Relaxed structures: CoNiSi4

A uniaxial stress strained CoNiSi4 along [001]. Positive strain is tensile. The atoms and the rest of the lattice relaxed, so that the only stress is the imposed one.

CoNiSi4 (P4/mmm), -1.5% uniaxial strain along [001], relaxed in PBE (Quantum ESPRESSO):
{"group": "P4/mmm", "cell": {"a": 3.835, "c": 5.285}, "sites": [["Co", "1d", 0.5, 0.5, 0.5], ["Ni", "1a", 0, 0, 0], ["Si", "4i", 0, 0.5, 0.2539]]}

CoNiSi4 (P4/mmm), -0.75% uniaxial strain along [001], relaxed in PBE (Quantum ESPRESSO):
{"group": "P4/mmm", "cell": {"a": 3.824, "c": 5.326}, "sites": [["Co", "1d", 0.5, 0.5, 0.5], ["Ni", "1a", 0, 0, 0], ["Si", "4i", 0, 0.5, 0.2541]]}

CoNiSi4 (P4/mmm), +0.75% uniaxial strain along [001], relaxed in PBE (Quantum ESPRESSO):
{"group": "P4/mmm", "cell": {"a": 3.8, "c": 5.406}, "sites": [["Co", "1d", 0.5, 0.5, 0.5], ["Ni", "1a", 0, 0, 0], ["Si", "4i", 0, 0.5, 0.2545]]}

CoNiSi4 (P4/mmm), +1.5% uniaxial strain along [001], relaxed in PBE (Quantum ESPRESSO):
{"group": "P4/mmm", "cell": {"a": 3.79, "c": 5.446}, "sites": [["Co", "1d", 0.5, 0.5, 0.5], ["Ni", "1a", 0, 0, 0], ["Si", "4i", 0, 0.5, 0.2547]]}

CoNiSi4 (P4/mmm), +1.5% uniaxial strain along [001], other dimensions held, relaxed in PBE (Quantum ESPRESSO):
{"group": "P4/mmm", "cell": {"a": 3.814, "c": 5.446}, "sites": [["Co", "1d", 0.5, 0.5, 0.5], ["Ni", "1a", 0, 0, 0], ["Si", "4i", 0, 0.5, 0.2547]]}
